Relaxed structures: BaAlAsPO8

Shear strain was applied to BaAlAsPO8 between [1-100] and [0001]. The strain is the decrease of the right angle between them, in hundredths of a radian. Only the atoms relaxed in the strained cells.

BaAlAsPO8 (P3m1), unstable to distortion according to a learned potential, relaxed in PBEsol:
{"group": "P3m1", "cell": {"a": 5.195, "c": 7.237}, "sites": [["Al", "1a", 0, 0, 0.5107], ["As", "1b", "1/3", "2/3", 0.2718], ["Ba", "1a", 0, 0, 0], ["O", "1b", "1/3", "2/3", 0.0395], ["O", "1c", "2/3", "1/3", 0.9398], ["O", "3d", 0.1562, 0.3123, 0.3421], ["O", "3d", 0.3401, 0.1701, 0.6614], ["P", "1c", "2/3", "1/3", 0.7275]]}

BaAlAsPO8 (P3m1), +1.8% shear strain between [1-100] and [0001], relaxed in r2SCAN:
{"group": "Cm", "cell": {"a": 8.99, "b": 5.19, "c": 7.286, "beta": 91.03}, "sites": [["Al", "2a", 0.0001, 0, 0.5097], ["As", "2a", 0.1649, 0.5, 0.2749], ["Ba", "2a", 0.4987, 0.5, 0.9998], ["O", "2a", 0.1628, 0.5, 0.0452], ["O", "2a", 0.1715, 0, 0.6596], ["O", "2a", 0.3373, 0, 0.9342], ["O", "2a", 0.3421, 0.5, 0.344], ["O", "4b", 0.0783, 0.2361, 0.3455], ["O", "4b", 0.4154, 0.244, 0.6587], ["P", "2a", 0.3352, 0, 0.7242]]}

BaAlAsPO8 (P3m1), +1.8% shear strain between [1-100] and [0001], relaxed in PBEsol:
{"group": "Cm", "cell": {"a": 8.998, "b": 5.195, "c": 7.237, "beta": 91.03}, "sites": [["Al", "2a", 0, 0, 0.5107], ["As", "2a", 0.165, 0.5, 0.2719], ["Ba", "2a", 0.4985, 0.5, 0], ["O", "2a", 0.1623, 0.5, 0.0395], ["O", "2a", 0.1707, 0, 0.6625], ["O", "2a", 0.3378, 0, 0.9397], ["O", "2a", 0.3436, 0.5, 0.3405], ["O", "4b", 0.078, 0.2341, 0.3429], ["O", "4b", 0.4155, 0.2451, 0.6609], ["P", "2a", 0.3352, 0, 0.7274]]}

BaAlAsPO8 (P3m1), +1.8% shear strain between [1-100] and [0001], relaxed in HSE06:
{"group": "Cm", "cell": {"a": 8.976, "b": 5.182, "c": 7.365, "beta": 91.03}, "sites": [["Al", "2a", 0.0002, 0, 0.5096], ["As", "2a", 0.1634, 0.5, 0.277], ["Ba", "2a", 0.497, 0.5, 0.9999], ["O", "2a", 0.1617, 0.5, 0.0508], ["O", "2a", 0.1736, 0, 0.6567], ["O", "2a", 0.338, 0, 0.929], ["O", "2a", 0.3405, 0.5, 0.3471], ["O", "4b", 0.0774, 0.2355, 0.346], ["O", "4b", 0.4168, 0.2446, 0.6581], ["P", "2a", 0.3371, 0, 0.7218]]}

BaAlAsPO8 (P3m1), +3.6% shear strain between [1-100] and [0001], relaxed in r2SCAN:
{"group": "Cm", "cell": {"a": 8.992, "b": 5.19, "c": 7.287, "beta": 92.06}, "sites": [["Al", "2a", 0.0003, 0, 0.5098], ["As", "2a", 0.163, 0.5, 0.2751], ["Ba", "2a", 0.497, 0.5, 0], ["O", "2a", 0.1593, 0.5, 0.0452], ["O", "2a", 0.1728, 0, 0.6596], ["O", "2a", 0.3411, 0, 0.9342], ["O", "2a", 0.3413, 0.5, 0.3436], ["O", "4b", 0.0774, 0.236, 0.3455], ["O", "4b", 0.4165, 0.2441, 0.6587], ["P", "2a", 0.3374, 0, 0.724]]}

BaAlAsPO8 (P3m1), +3.6% shear strain between [1-100] and [0001], relaxed in PBEsol:
{"group": "Cm", "cell": {"a": 8.999, "b": 5.195, "c": 7.238, "beta": 92.06}, "sites": [["Al", "2a", 0.0002, 0, 0.5107], ["As", "2a", 0.1631, 0.5, 0.2721], ["Ba", "2a", 0.4965, 0.5, 0.0003], ["O", "2a", 0.1588, 0.5, 0.0395], ["O", "2a", 0.1719, 0, 0.663], ["O", "2a", 0.3421, 0, 0.9397], ["O", "2a", 0.3428, 0.5, 0.34], ["O", "4b", 0.0772, 0.2341, 0.3431], ["O", "4b", 0.4165, 0.2452, 0.6607], ["P", "2a", 0.3373, 0, 0.7272]]}

BaAlAsPO8 (P3m1), +3.6% shear strain between [1-100] and [0001], relaxed in HSE06:
{"group": "Cm", "cell": {"a": 8.978, "b": 5.182, "c": 7.366, "beta": 92.06}, "sites": [["Al", "2a", 0.0006, 0, 0.5095], ["As", "2a", 0.1609, 0.5, 0.2775], ["Ba", "2a", 0.4944, 0.5, 0.0007], ["O", "2a", 0.1586, 0.5, 0.0509], ["O", "2a", 0.1761, 0, 0.655], ["O", "2a", 0.3385, 0.5, 0.3487], ["O", "2a", 0.3415, 0, 0.9286], ["O", "4b", 0.0753, 0.2354, 0.345], ["O", "4b", 0.4193, 0.2447, 0.659], ["P", "2a", 0.3401, 0, 0.7211]]}

BaAlAsPO8 (P3m1), +5.4% shear strain between [1-100] and [0001], relaxed in r2SCAN:
{"group": "Cm", "cell": {"a": 8.993, "b": 5.19, "c": 7.289, "beta": 93.09}, "sites": [["Al", "2a", 0.0006, 0, 0.5098], ["As", "2a", 0.1608, 0.5, 0.2754], ["Ba", "2a", 0.4949, 0.5, 0.0004], ["O", "2a", 0.1562, 0.5, 0.0453], ["O", "2a", 0.1746, 0, 0.6589], ["O", "2a", 0.3398, 0.5, 0.3443], ["O", "2a", 0.3447, 0, 0.934], ["O", "4b", 0.0759, 0.236, 0.3451], ["O", "4b", 0.4183, 0.2442, 0.6591], ["P", "2a", 0.3399, 0, 0.7237]]}

BaAlAsPO8 (P3m1), +5.4% shear strain between [1-100] and [0001], relaxed in PBEsol:
{"group": "Cm", "cell": {"a": 9.001, "b": 5.195, "c": 7.239, "beta": 93.09}, "sites": [["Al", "2a", 0.0005, 0, 0.5108], ["As", "2a", 0.161, 0.5, 0.2725], ["Ba", "2a", 0.494, 0.5, 0.0007], ["O", "2a", 0.1555, 0.5, 0.0395], ["O", "2a", 0.1734, 0, 0.6628], ["O", "2a", 0.3416, 0.5, 0.3399], ["O", "2a", 0.3462, 0, 0.9396], ["O", "4b", 0.0761, 0.234, 0.3429], ["O", "4b", 0.4179, 0.2453, 0.6608], ["P", "2a", 0.3398, 0, 0.7268]]}

BaAlAsPO8 (P3m1), +5.4% shear strain between [1-100] and [0001], relaxed in HSE06:
{"group": "Cm", "cell": {"a": 8.979, "b": 5.182, "c": 7.367, "beta": 93.09}, "sites": [["Al", "2a", 0.0011, 0, 0.5094], ["As", "2a", 0.1583, 0.5, 0.2781], ["Ba", "2a", 0.4917, 0.5, 0.0014], ["O", "2a", 0.156, 0.5, 0.0511], ["O", "2a", 0.1788, 0, 0.6529], ["O", "2a", 0.3361, 0.5, 0.3511], ["O", "2a", 0.3449, 0, 0.9281], ["O", "4b", 0.0727, 0.2356, 0.3438], ["O", "4b", 0.4222, 0.2448, 0.66], ["P", "2a", 0.3432, 0, 0.7203]]}
